Relaxed structures: BaLaNO

One point defect at a time was put into BaLaNO: O vacancy; Ba vacancy; N interstitial. The perfect cell has 32 atoms. Its lattice was held, and the atoms relaxed.

BaLaNO (Pmc21), relaxed in PBEsol:
{"group": "Pmc2_1", "cell": {"a": 4.29, "b": 7.438, "c": 5.725}, "sites": [["Ba", "2a", 0, 0.1706, 0.9795], ["La", "2b", 0.5, 0.3392, 0.4855], ["N", "2b", 0.5, 0.3575, 0.897], ["O", "2a", 0, 0.1931, 0.4459]]}

BaLaNO (Pmc21), relaxed in r2SCAN (doubtful: it relaxed to a cell whose proportions differ from the given one's by over 8%):
{"group": "Pmc2_1", "cell": {"a": 4.35, "b": 7.554, "c": 5.718}, "sites": [["Ba", "2a", 0, 0.1703, 0.9751], ["La", "2b", 0.5, 0.341, 0.4837], ["N", "2b", 0.5, 0.3584, 0.9007], ["O", "2a", 0, 0.1939, 0.4484]]}

BaLaNO (Pmc21), relaxed in r2SCAN+D3(BJ)-ATM (doubtful: it relaxed to a cell whose proportions differ from the given one's by over 8%):
{"group": "Pmc2_1", "cell": {"a": 4.349, "b": 7.561, "c": 5.644}, "sites": [["Ba", "2a", 0, 0.1691, 0.9722], ["La", "2b", 0.5, 0.3412, 0.4804], ["N", "2b", 0.5, 0.3579, 0.9053], ["O", "2a", 0, 0.1949, 0.45]]}

A neutral O vacancy in BaLaNO (Pmc21), 32-atom cell, relaxed in HSE06:
31
Lattice="0 7.3744 6.0451 0 -7.3744 6.0451 8.5118 0 6.0451" pbc="T T T"
Ba 0 -1.441 2.993
N 2.119 -2.659 3.746
La 2.145 4.856 6.047
Ba 0 -6.093 6.093
La 2.126 -2.48 6.071
Ba 4.219 1.271 6.087
Ba 0 1.263 6.235
O 0 5.948 6.346
O 4.261 -1.391 6.446
O 0 -1.417 6.521
N 2.162 -4.719 6.721
N 6.35 2.656 6.721
N 2.124 2.658 6.786
La 2.276 -4.802 9.03
La 6.236 2.572 9.03
La 6.393 -4.873 9.12
Ba 4.306 -1.256 9.114
La 2.119 2.502 9.12
Ba 4.205 6.118 9.114
Ba 0 -1.312 9.168
O 4.286 -5.96 9.461
O 0 1.375 9.456
O 4.226 1.414 9.461
N 2.194 -2.641 9.746
N 6.318 4.733 9.746
N 6.393 -2.659 9.791
La 6.386 -2.48 12.116
Ba 4.293 1.271 12.132
La 6.366 4.856 12.092
O 4.251 -1.391 12.491
N 6.388 2.658 12.831

A neutral O vacancy in BaLaNO (Pmc21), 32-atom cell, relaxed in PBEsol:
31
Lattice="0 7.4384 5.7246 0 -7.4384 5.7246 8.5798 0 5.7246" pbc="T T T"
Ba 0 -1.416 2.933
Ba 0 -6.169 5.826
La 2.148 -2.499 5.813
Ba 4.26 1.262 5.832
La 2.155 4.909 5.799
Ba 0 1.265 5.92
O 4.296 -1.428 6.041
O 0 5.99 5.987
O 0 -1.44 6.074
N 2.17 -4.77 6.304
N 2.137 2.667 6.346
La 2.279 -4.852 8.627
La 6.301 2.586 8.627
La 6.441 -4.922 8.693
Ba 0 -1.293 8.724
Ba 4.331 -1.253 8.701
La 2.138 2.516 8.693
Ba 4.249 6.185 8.701
O 4.31 -5.99 8.882
O 0 1.41 8.903
O 4.269 1.449 8.882
N 2.194 -2.652 9.161
N 6.432 -2.679 9.2
N 2.148 4.76 9.2
N 6.386 4.786 9.161
La 6.431 -2.499 11.538
La 6.425 4.909 11.523
Ba 4.32 1.262 11.556
O 4.284 -1.428 11.765
N 6.41 -4.77 12.029
N 6.442 2.667 12.071

A neutral O vacancy in BaLaNO (Pmc21), 32-atom cell, relaxed in r2SCAN (doubtful: it relaxed to a cell whose proportions differ from the given one's by over 8%):
31
Lattice="0 7.5538 5.7182 0 -7.5538 5.7182 8.6996 0 5.7182" pbc="T T T"
Ba 0 -1.449 2.959
Ba 0 -6.266 5.838
La 2.181 -2.555 5.815
La 2.187 4.978 5.803
Ba 0 1.276 5.94
Ba 4.325 1.277 5.85
O 0 -1.477 6.041
O 4.353 -1.454 6.02
O 0 6.077 5.968
N 2.2 -4.839 6.283
N 2.172 2.719 6.308
La 2.32 -4.909 8.635
La 6.379 2.645 8.635
La 6.529 -4.988 8.686
Ba 0 -1.311 8.733
Ba 4.392 -1.264 8.717
La 2.171 2.566 8.686
Ba 4.308 6.289 8.717
O 4.378 -6.077 8.862
O 0 1.439 8.876
O 4.321 1.477 8.862
N 2.227 -2.688 9.13
N 6.473 4.866 9.13
N 6.513 -2.734 9.169
N 2.187 4.819 9.169
La 6.519 -2.555 11.534
La 6.513 4.978 11.521
Ba 4.375 1.277 11.569
O 4.346 -1.454 11.738
N 6.5 -4.839 12.001
N 6.527 2.719 12.026

A neutral O vacancy in BaLaNO (Pmc21), 32-atom cell, relaxed in r2SCAN+D3(BJ)-ATM (doubtful: it relaxed to a cell whose proportions differ from the given one's by over 8%):
31
Lattice="0 7.5614 5.6441 0 -7.5614 5.6441 8.6979 0 5.6441" pbc="T T T"
Ba 0 -1.432 2.945
La 2.185 4.984 5.747
Ba 0 -6.28 5.78
La 2.181 -2.562 5.757
Ba 4.329 1.27 5.791
O 0 -1.482 5.944
O 4.352 -1.464 5.932
Ba 0 1.271 5.862
O 0 6.08 5.888
N 2.197 -4.847 6.183
N 2.172 2.718 6.195
La 2.312 -4.915 8.548
La 6.386 2.647 8.548
La 6.528 -4.992 8.587
Ba 0 -1.302 8.63
Ba 4.389 -1.259 8.62
La 2.17 2.569 8.587
Ba 4.309 6.303 8.62
O 4.376 -6.076 8.739
O 4.322 1.485 8.739
O 0 1.449 8.756
N 2.222 -2.687 8.987
N 6.509 -2.736 9.023
N 2.188 4.826 9.023
N 6.476 4.874 8.987
La 6.517 -2.562 11.401
Ba 4.369 1.27 11.435
La 6.513 4.984 11.391
O 4.346 -1.464 11.576
N 6.501 -4.847 11.827
N 6.526 2.718 11.839

A neutral Ba vacancy in BaLaNO (Pmc21), 32-atom cell, spin-polarized, relaxed in HSE06:
31
Lattice="0 7.3744 6.0451 0 -7.3744 6.0451 8.5118 0 6.0451" pbc="T T T"
Ba 0 -1.151 2.833
O 0 1.454 3.57
N 2.059 -2.542 3.686
La 2.037 -2.401 6.008
Ba 4.222 1.212 6.089
La 2.182 4.798 6.076
Ba 0 1.315 6.286
O 0 5.639 6.301
O 4.17 -1.417 6.436
N 2.192 -4.657 6.643
O 0 -1.353 6.573
N 2.234 2.624 6.827
O 0 1.447 9.037
La 2.075 -4.899 9.088
Ba 4.246 -1.292 9.103
La 6.436 2.476 9.088
Ba 4.265 6.082 9.103
La 6.411 -4.846 9.158
La 2.101 2.528 9.158
Ba 0 -1.215 9.407
O 4.204 -5.98 9.494
O 4.308 1.394 9.494
N 6.453 -2.542 9.731
N 2.166 -2.733 9.762
N 6.346 4.641 9.762
La 6.475 -2.401 12.053
Ba 4.29 1.212 12.134
La 6.329 4.798 12.121
O 4.342 -1.417 12.481
N 6.32 -4.657 12.688
N 6.278 2.624 12.872

A neutral Ba vacancy in BaLaNO (Pmc21), 32-atom cell, spin-polarized, relaxed in PBEsol:
31
Lattice="0 7.4384 5.7246 0 -7.4384 5.7246 8.5798 0 5.7246" pbc="T T T"
Ba 0 -1.129 2.724
O 0 1.466 3.271
N 2.09 -2.557 3.432
La 2.093 -2.424 5.784
Ba 4.217 1.263 5.841
La 2.197 4.775 5.816
O 4.286 -1.426 6.03
Ba 0 1.291 5.954
O 0 5.612 5.953
N 2.327 -4.637 6.14
O 0 -1.37 6.255
N 2.176 2.599 6.515
La 2.084 -4.943 8.45
La 6.496 2.495 8.45
Ba 4.278 -1.283 8.695
O 0 1.475 8.66
Ba 4.302 6.155 8.695
O 4.218 -6.023 8.886
La 6.488 -4.909 8.864
O 4.362 1.415 8.886
La 2.092 2.53 8.864
Ba 0 -1.18 8.978
N 2.163 -2.748 9.169
N 6.49 -2.557 9.157
N 6.417 4.69 9.169
La 6.487 -2.424 11.508
La 6.383 4.775 11.54
Ba 4.363 1.263 11.566
O 4.293 -1.426 11.755
N 6.253 -4.637 11.865
N 6.403 2.599 12.24

A neutral Ba vacancy in BaLaNO (Pmc21), 32-atom cell, spin-polarized, relaxed in r2SCAN (doubtful: it relaxed to a cell whose proportions differ from the given one's by over 8%):
31
Lattice="0 7.5538 5.7182 0 -7.5538 5.7182 8.6996 0 5.7182" pbc="T T T"
Ba 0 -1.132 2.757
O 0 1.528 3.303
N 2.123 -2.617 3.393
La 2.101 -2.483 5.754
La 2.227 4.86 5.847
Ba 4.285 1.276 5.883
O 4.29 -1.455 5.989
Ba 0 1.305 5.962
O 0 5.713 5.958
N 2.308 -4.708 6.091
O 0 -1.396 6.137
N 2.235 2.647 6.426
La 2.109 -4.999 8.554
La 6.591 2.555 8.554
Ba 4.324 -1.309 8.715
O 0 1.499 8.658
Ba 4.376 6.245 8.715
La 6.582 -4.983 8.832
La 2.118 2.571 8.832
O 4.283 -6.106 8.891
O 4.416 1.448 8.891
Ba 0 -1.212 8.99
N 2.18 -2.806 9.145
N 6.577 -2.617 9.111
N 6.52 4.748 9.145
La 6.598 -2.483 11.472
Ba 4.414 1.276 11.601
La 6.473 4.86 11.566
O 4.41 -1.455 11.708
N 6.392 -4.708 11.809
N 6.465 2.647 12.145

A neutral Ba vacancy in BaLaNO (Pmc21), 32-atom cell, spin-polarized, relaxed in r2SCAN+D3(BJ)-ATM (doubtful: it relaxed to a cell whose proportions differ from the given one's by over 8%):
31
Lattice="0 7.5614 5.6441 0 -7.5614 5.6441 8.6979 0 5.6441" pbc="T T T"
Ba 0 -1.125 2.74
O 0 1.532 3.249
La 2.102 -2.487 5.7
Ba 4.284 1.273 5.825
La 2.225 4.862 5.787
O 4.291 -1.462 5.899
Ba 0 1.299 5.887
O 0 5.717 5.882
N 2.307 -4.717 5.99
O 0 -1.394 6.034
N 2.229 2.645 6.319
La 2.105 -5.004 8.449
La 6.593 2.557 8.449
Ba 4.323 -1.303 8.618
O 0 1.504 8.568
Ba 4.375 6.258 8.618
La 6.584 -4.99 8.745
La 2.114 2.571 8.745
O 4.285 -6.108 8.766
O 4.413 1.453 8.766
Ba 0 -1.197 8.886
N 2.174 -2.801 8.998
N 6.572 -2.625 8.976
N 6.524 4.761 8.998
N 2.126 4.936 8.976
La 6.596 -2.487 11.345
La 6.473 4.862 11.431
O 4.406 -1.462 11.543
Ba 4.414 1.273 11.469
N 6.391 -4.717 11.634
N 6.469 2.645 11.964

A neutral N interstitial in BaLaNO (Pmc21), 32-atom cell, spin-polarized, relaxed in HSE06:
33
Lattice="0 7.3744 6.0451 0 -7.3744 6.0451 8.5118 0 6.0451" pbc="T T T"
O 0.052 1.403 3.337
N 2.111 -2.63 3.733
Ba 0.062 1.146 6.038
La 2.156 -2.534 6.071
La 2.099 4.84 6.071
Ba 0.015 -6.097 6.241
Ba 4.241 1.277 6.241
O 4.295 -1.433 6.425
O 0.064 -1.424 6.476
N 2.205 -4.748 6.759
N 2.051 2.626 6.759
La 2.167 -4.852 9.11
Ba 4.286 -1.303 9.127
Ba 8.482 -1.303 9.127
Ba 0.052 -1.19 9.13
La 2.089 2.523 9.11
Ba 4.204 6.185 9.13
La 6.384 2.581 9.184
La 6.384 -4.85 9.33
O 4.203 1.403 9.382
O 4.271 -5.921 9.63
N 6.384 4.909 9.642
N 2.145 -2.63 9.778
N 6.384 -2.622 9.888
N 6.384 2.531 11.664
La 6.384 4.916 12.009
Ba 4.194 1.146 12.084
La 6.384 -2.487 12.23
O 4.191 -1.424 12.521
O 8.472 5.942 12.47
N 6.384 -4.72 12.733
N 6.384 2.548 12.972
O 8.496 1.453 15.675

A neutral N interstitial in BaLaNO (Pmc21), 32-atom cell, spin-polarized, relaxed in PBEsol:
33
Lattice="0 7.4384 5.7246 0 -7.4384 5.7246 8.5798 0 5.7246" pbc="T T T"
O 0.024 1.447 3.118
N 2.129 -2.654 3.477
La 2.169 -2.544 5.818
La 2.121 4.894 5.818
Ba 0.039 -6.198 5.946
Ba 0.029 1.17 5.856
Ba 4.251 1.24 5.946
O 4.346 -1.473 5.989
O 0.068 -1.433 6.053
N 2.198 -4.797 6.324
N 2.092 2.641 6.324
La 2.165 -4.908 8.702
Ba 4.312 -1.28 8.717
Ba 8.557 -1.28 8.717
Ba 0.046 -1.203 8.723
La 2.124 2.531 8.702
La 6.435 2.571 8.654
Ba 4.244 6.236 8.723
O 4.265 1.447 8.842
O 4.282 -5.974 9.045
La 6.435 -4.875 9.019
O 0.008 1.464 9.045
N 6.435 4.903 9.034
N 2.161 -2.654 9.201
N 6.435 -2.575 9.313
N 6.435 2.536 11.042
La 6.435 4.918 11.45
La 6.435 -2.447 11.645
Ba 4.261 1.17 11.58
O 8.524 5.965 11.714
N 6.435 -4.755 11.784
O 4.222 -1.433 11.778
N 6.435 2.569 12.34

A neutral N interstitial in BaLaNO (Pmc21), 32-atom cell, spin-polarized, relaxed in r2SCAN (doubtful: it relaxed to a cell whose proportions differ from the given one's by over 8%):
33
Lattice="0 7.5538 5.7182 0 -7.5538 5.7182 8.6996 0 5.7182" pbc="T T T"
O 0.026 1.474 3.096
La 2.197 -2.598 5.822
La 2.152 4.956 5.822
Ba 0.019 1.197 5.889
Ba 0.042 -6.3 5.952
O 0.07 -1.451 6.031
O 4.414 -1.504 5.968
Ba 4.308 1.254 5.952
N 2.225 -4.869 6.284
N 2.125 2.685 6.284
La 6.525 2.616 8.638
La 2.191 -4.974 8.705
Ba 4.373 -1.296 8.738
Ba 8.677 -1.296 8.738
Ba 0.045 -1.225 8.739
La 2.159 2.58 8.705
Ba 4.305 6.329 8.739
O 4.324 1.474 8.815
O 4.335 -6.061 9.002
La 6.525 -4.934 9.039
O 0.015 1.493 9.002
N 6.525 4.962 8.985
N 2.19 -2.705 9.172
N 2.16 4.849 9.172
N 6.525 -2.617 9.29
N 6.525 2.578 11.038
La 6.525 4.979 11.445
La 6.525 -2.493 11.649
Ba 4.331 1.197 11.607
O 4.28 -1.451 11.75
O 8.636 6.049 11.686
N 6.525 -4.821 11.753
N 6.525 2.623 12.338

A neutral N interstitial in BaLaNO (Pmc21), 32-atom cell, spin-polarized, relaxed in r2SCAN+D3(BJ)-ATM (doubtful: it relaxed to a cell whose proportions differ from the given one's by over 8%):
33
Lattice="0 7.5614 5.6441 0 -7.5614 5.6441 8.6979 0 5.6441" pbc="T T T"
O 0.024 1.481 3.052
La 2.196 -2.604 5.765
Ba 0.012 1.197 5.839
La 2.153 4.957 5.765
Ba 0.042 -6.318 5.883
O 0.07 -1.455 5.937
O 4.414 -1.513 5.881
Ba 4.307 1.244 5.883
N 2.219 -4.882 6.168
N 2.13 2.68 6.168
La 6.523 2.619 8.514
La 2.186 -4.982 8.612
Ba 4.368 -1.285 8.642
Ba 8.679 -1.285 8.642
Ba 0.043 -1.224 8.643
La 2.163 2.579 8.612
Ba 4.306 6.338 8.643
O 4.325 1.481 8.696
N 6.523 4.968 8.845
O 4.331 -6.065 8.867
La 6.523 -4.933 8.947
O 0.018 1.496 8.867
N 2.187 -2.71 9.031
N 2.162 4.851 9.031
N 6.523 -2.605 9.144
N 6.523 2.58 10.895
La 6.523 4.977 11.322
La 6.523 -2.483 11.513
Ba 4.337 1.197 11.484
O 8.632 6.049 11.526
N 6.523 -4.816 11.583
O 4.279 -1.455 11.582
N 6.523 2.625 12.19
